Relaxed structures: Hf2InC

In Hf2InC, one Hf atom in 14 (site 1 of 2) was replaced by Ti, Zr or Nb. All runs used one cell of 28 atoms, in which the atoms and the lattice relaxed.

Hf2InC (R3m), relaxed in r2SCAN:
{"group": "R3m", "cell": {"a": 3.305, "c": 22.333}, "sites": [["C", "3a", 0, 0, 0.3863], ["Hf", "3a", 0, 0, 0.7757], ["Hf", "3a", 0, 0, 0.9996], ["In", "3a", 0, 0, 0.5541]]}

Hf2InC (R3m), relaxed in PBEsol:
{"group": "R3m", "cell": {"a": 3.281, "c": 22.18}, "sites": [["C", "3a", 0, 0, 0.3865], ["Hf", "3a", 0, 0, 0.7757], ["Hf", "3a", 0, 0, 0.9994], ["In", "3a", 0, 0, 0.5541]]}

Ti substituting for Hf (site 1 of 2) in Hf2InC (R3m), 1 in 14, relaxed in r2SCAN:
{"group": "R3", "cell": {"a": 8.713, "c": 22.28}, "sites": [["C", "3a", 0, 0, 0.6143], ["C", "9b", 0.0477, 0.2383, 0.2808], ["C", "9b", 0.1457, 0.7136, 0.6144], ["Hf", "3a", 0, 0, 0.2247], ["Hf", "9b", 0.0476, 0.2379, 0.891], ["Hf", "9b", 0.0487, 0.2395, 0.6674], ["Hf", "9b", 0.1419, 0.7136, 0.2245], ["Hf", "9b", 0.1423, 0.7155, 0.0008], ["In", "3a", 0, 0, 0.4461], ["In", "9b", 0.0466, 0.2328, 0.1114], ["In", "9b", 0.144, 0.7158, 0.4461], ["Ti", "3a", 0, 0, 0.9958]]}

Ti substituting for Hf (site 1 of 2) in Hf2InC (R3m), 1 in 14, relaxed in PBEsol:
{"group": "R3", "cell": {"a": 8.648, "c": 22.125}, "sites": [["C", "3a", 0, 0, 0.3859], ["C", "9b", 0.0469, 0.8124, 0.0525], ["C", "9b", 0.1429, 0.4284, 0.3861], ["Hf", "3a", 0, 0, 0.7753], ["Hf", "9b", 0.0468, 0.8085, 0.4422], ["Hf", "9b", 0.0488, 0.809, 0.6656], ["Hf", "9b", 0.1425, 0.4271, 0.999], ["Hf", "9b", 0.143, 0.4287, 0.7757], ["In", "3a", 0, 0, 0.5538], ["In", "9b", 0.0492, 0.8107, 0.2206], ["In", "9b", 0.1473, 0.4341, 0.5553], ["Ti", "3a", 0, 0, 0.004]]}

Zr substituting for Hf (site 1 of 2) in Hf2InC (R3m), 1 in 14, relaxed in r2SCAN:
{"group": "R3", "cell": {"a": 8.754, "c": 22.362}, "sites": [["C", "3a", 0, 0, 0.3864], ["C", "9b", 0.0479, 0.8081, 0.0533], ["C", "9b", 0.1427, 0.4286, 0.3863], ["Hf", "3a", 0, 0, 0.7759], ["Hf", "9b", 0.0471, 0.8095, 0.6664], ["Hf", "9b", 0.048, 0.81, 0.4425], ["Hf", "9b", 0.1431, 0.429, 0.9998], ["Hf", "9b", 0.1432, 0.429, 0.7754], ["In", "3a", 0, 0, 0.5542], ["In", "9b", 0.0468, 0.809, 0.2208], ["In", "9b", 0.1409, 0.4266, 0.5538], ["Zr", "3a", 0, 0, 0.9985]]}

Zr substituting for Hf (site 1 of 2) in Hf2InC (R3m), 1 in 14, relaxed in PBEsol:
{"group": "R3", "cell": {"a": 8.688, "c": 22.205}, "sites": [["C", "3a", 0, 0, 0.3866], ["C", "9b", 0.0479, 0.8083, 0.0534], ["C", "9b", 0.1427, 0.4286, 0.3865], ["Hf", "3a", 0, 0, 0.7759], ["Hf", "9b", 0.0472, 0.8095, 0.6662], ["Hf", "9b", 0.048, 0.81, 0.4425], ["Hf", "9b", 0.1431, 0.429, 0.9995], ["Hf", "9b", 0.1432, 0.429, 0.7755], ["In", "3a", 0, 0, 0.5542], ["In", "9b", 0.047, 0.8091, 0.2208], ["In", "9b", 0.1412, 0.4269, 0.5538], ["Zr", "3a", 0, 0, 0.9984]]}

Nb substituting for Hf (site 1 of 2) in Hf2InC (R3m), 1 in 14, relaxed in r2SCAN:
{"group": "R3", "cell": {"a": 8.724, "c": 22.256}, "sites": [["C", "3a", 0, 0, 0.3858], ["C", "9b", 0.0475, 0.8111, 0.053], ["C", "9b", 0.1428, 0.4284, 0.3859], ["Hf", "3a", 0, 0, 0.7754], ["Hf", "9b", 0.0464, 0.8078, 0.4423], ["Hf", "9b", 0.0479, 0.8093, 0.6655], ["Hf", "9b", 0.1423, 0.4275, 0.7758], ["Hf", "9b", 0.1429, 0.4284, 0.999], ["In", "3a", 0, 0, 0.5539], ["In", "9b", 0.0502, 0.8118, 0.2207], ["In", "9b", 0.147, 0.4337, 0.5552], ["Nb", "3a", 0, 0, 0.0026]]}

Nb substituting for Hf (site 1 of 2) in Hf2InC (R3m), 1 in 14, relaxed in PBEsol:
{"group": "R3", "cell": {"a": 8.66, "c": 22.098}, "sites": [["C", "3a", 0, 0, 0.614], ["C", "9b", 0.0478, 0.2383, 0.2805], ["C", "9b", 0.1445, 0.7141, 0.6136], ["Hf", "3a", 0, 0, 0.2246], ["Hf", "9b", 0.0478, 0.2383, 0.6679], ["Hf", "9b", 0.0481, 0.2391, 0.8908], ["Hf", "9b", 0.1411, 0.713, 0.2243], ["Hf", "9b", 0.1427, 0.7147, 0.0013], ["In", "3a", 0, 0, 0.4462], ["In", "9b", 0.0465, 0.2329, 0.1115], ["In", "9b", 0.1449, 0.7166, 0.446], ["Nb", "3a", 0, 0, 0.9975]]}
